Relaxed structures: Ga2SbCl

In Ga2SbCl, every Sb atom was replaced by P, As or Bi. Each began in the structure of Ga2SbCl, and the atoms and the lattice relaxed within its symmetry.

Ga2AsCl (P-6m2), unstable to distortion according to a learned potential, relaxed in rev-vdW-DF2 (VASP):
{"group": "P-6m2", "cell": {"a": 3.475, "c": 19.31}, "sites": [["As", "2h", "1/3", "2/3", 0.1453], ["Cl", "2g", 0, 0, 0.3115], ["Ga", "2g", 0, 0, 0.0634], ["Ga", "2h", "1/3", "2/3", 0.397]]}

Ga2BiCl (P-6m2), held on the lattice of Ga2SbCl, relaxed in rev-vdW-DF2 (VASP):
{"group": "P-6m2", "cell": {"a": 3.655, "c": 19.638}, "sites": [["Bi", "2h", "1/3", "2/3", 0.1589], ["Cl", "2g", 0, 0, 0.3236], ["Ga", "2g", 0, 0, 0.0626], ["Ga", "2h", "1/3", "2/3", 0.4068]]}
